Crystal record: PbHfSiO5 (C2/c)

This crystal was modelled from CaHfSiO5 (C2/c) by replacing Ca by Pb.

Structure relaxed by HSE06 in the program VASP. Relaxed separately: r2SCAN (VASP) and the machine-learned potential MACE-MPA-0.

Computing times, on virtual CPUs of a shared Intel Xeon server
Method | k-points | One run
HSE06 (VASP) | 3×3×2 | 10 min on 16 CPUs
r2SCAN (VASP) | 5×5×4 | 3.5 min on 4 CPUs
MS2 (VASP) | 5×5×4 | 11 min on 1 CPU
TASK (VASP) | 5×5×4 | 4.3 min on 2 CPUs
SCAN0 (VASP) | 3×3×2 | 5.5 min on 16 CPUs
HSE06+BSE (VASP) | 4×4×3 | 14 min on 16 CPUs
MACE-MPA-0 | n/a | under 1 s on 1 CPU
One run is the wall time to compute the 16-atom cell from scratch, at fixed geometry with those k-points, plus any analysis of its bands, orbitals and charges, which differs between methods. Semilocal runs correct the energies, forces and stresses of HSE06 (VASP) for a coarse k-mesh, and a single run's time leaves them out. The time of a method with +BSE in its name includes its semilocal bands and screening, but not the run whose gap it borrows.

Spin-orbit coupling is left out of the properties listed below, though the crystal holds Pb. The HSE06 k-mesh is coarse, which can put its gap about 0.05 eV off.

Band gap (eV): HSE06 gives 4.66, r2SCAN gives 3.91
Formation energy (eV/atom): HSE06 gives −2.805, r2SCAN gives −2.954, MACE-MPA-0 gives −2.853
Volume per atom (Å³): HSE06 gives 13.60, r2SCAN gives 13.56, MACE-MPA-0 gives 14.06
Harmonic-mean hole mass (m_e): HSE06 gives 1.12, r2SCAN gives 1.23

In HSE06 the gap is indirect; the valence edge is mainly O p and Pb s. Excitons were added by the Bethe-Salpeter equation (HSE06+BSE, in VASP), on PBEsol bands moved rigidly to the gap of HSE06. The equation's k-mesh and limited bands can put its refractive index 5% off, or 10% near the absorption edge. HSE06's gap is often 1 to 3 eV too narrow in a wide-gap crystal, and about 1 eV in a thin film, which puts the excitons too low by as much, and an index up to 15% too high. In HSE06+BSE, the mean refractive index at 589 nm is 2.20.

At 0 K, MACE-MPA-0 finds it unstable against strain.

The crystal is monoclinic (C2/c). Its primitive cell in extended XYZ format, in Å:
16
Lattice="3.4725 -4.5922 -0.0252 3.4725 4.5922 -0.0252 -3.0983 0 6.8441" pbc="T T T"
O 1.149 -3.91 5.108
O 2.698 3.91 1.686
O 3.715 -2.65 0.805
O 0.131 2.65 5.988
O 1.68 -2.65 2.566
O 2.166 2.65 4.227
O 3.548 -0.711 2.687
O 0.299 0.711 4.107
O 1.848 -0.711 0.685
O 1.999 0.711 6.109
Si 1.149 1.684 5.108
Si 2.698 -1.684 1.686
Pb 1.149 -1.608 5.108
Pb 2.698 1.608 1.686
Hf -1.549 0 3.422
Hf 0 0 0

Hf has 6 O at 2.00 to 2.13 Å; Si has 4 O at 1.63 to 1.66 Å; Pb has 7 O at 2.30 to 2.80 Å.